Relaxed structures: AgNO3

In AgNO3, every N atom was replaced by P or As. Each began in the structure of AgNO3, and the atoms and the lattice relaxed within its symmetry.

AgNO3 (R3m), unstable to distortion according to a learned potential, relaxed in PBEsol (GPAW):
{"group": "R3m", "cell": {"a": 5.05, "c": 8.208}, "sites": [["Ag", "3a", 0, 0, 0.9973], ["N", "3a", 0, 0, 0.5742], ["O", "9b", 0.1895, 0.3789, 0.2433]]}

AgNO3 (R3m), unstable to distortion according to a learned potential, relaxed in LDA (Quantum ESPRESSO):
{"group": "R3m", "cell": {"a": 4.952, "c": 7.832}, "sites": [["Ag", "3a", 0, 0, 0.9992], ["N", "3a", 0, 0, 0.5735], ["O", "9b", 0.1873, 0.3745, 0.2429]]}

AgNO3 (R3m), unstable to distortion according to a learned potential, relaxed in PBE (CP2K):
{"group": "R3m", "cell": {"a": 5.184, "c": 8.759}, "sites": [["Ag", "3a", 0, 0, 0.9858], ["N", "3a", 0, 0, 0.5773], ["O", "9b", 0.1917, 0.3835, 0.2461]]}

AgPO3 (R3m), unstable to distortion according to a learned potential, relaxed in LDA (Quantum ESPRESSO):
{"group": "R3m", "cell": {"a": 5.357, "c": 7.303}, "sites": [["Ag", "3a", 0, 0, 0.9955], ["O", "9b", 0.1731, 0.3461, 0.2445], ["P", "3a", 0, 0, 0.5723]]}

AgAsO3 (R3m), unstable to distortion according to a learned potential, relaxed in PBE (CP2K) (doubtful: it relaxed to a cell whose proportions differ from the given one's by over 8%):
{"group": "R3m", "cell": {"a": 5.866, "c": 8.54}, "sites": [["Ag", "3a", 0, 0, 0.0375], ["As", "3a", 0, 0, 0.556], ["O", "9b", 0.1688, 0.3376, 0.236]]}
